Hexagonal NbWNi6 from first principles

This crystal was derived from NbWCo6 (P-6m2; itself made from NbCo3 by substitution) by replacing Co by Ni.

How was it computed?
PBEsol: plane-wave DFT (VASP), gave the structure
PET-OMat-S: machine-learned potential, relaxed for itself

Computing times, on virtual CPUs of a shared server
Method | k-points | One run
PBEsol (VASP) | 9×9×9 | 3.7 min on 1 CPU
PET-OMat-S | n/a | under 1 s on 1 CPU
One run is the wall time to compute the 8-atom cell from scratch, at fixed geometry with those k-points, plus any analysis of its bands, orbitals and charges, which differs between methods.

The density of states is a broadened average over interpolated bands, and can be 20% or more from the value at the Fermi level itself. The properties listed below are for a state with no moment on Ni.

What does the calculation predict?
Formation energy (eV/atom): PBEsol gives −0.197, PET-OMat-S gives −0.146
Volume per atom (Å³): PBEsol gives 11.70, PET-OMat-S gives 12.11
Bulk modulus (GPa): PET-OMat-S gives 229
Density of states at E_F (states/eV per atom): PBEsol gives 0.58

It has no band gap in PBEsol, and the states at the Fermi level are mainly Ni d and W d.

What is known of its stability?
At 0 K, PET-OMat-S finds no imaginary vibration in a supercell of 64 atoms.

Where are the atoms?
The crystal is hexagonal (P-6m2). Its primitive cell in extended XYZ format, in Å:
8
Lattice="-5.0377 0 0 2.5189 -4.3628 0 0 0 4.2575" pbc="T T T"
Ni -1.234 -0.712 2.129
Ni -2.519 -2.938 2.129
Ni 1.258 -3.635 0
Ni -1.258 -3.635 0
Ni 0 -1.456 0
Ni -3.804 -0.712 2.129
Nb -2.519 -1.454 0
W 0 -2.909 2.129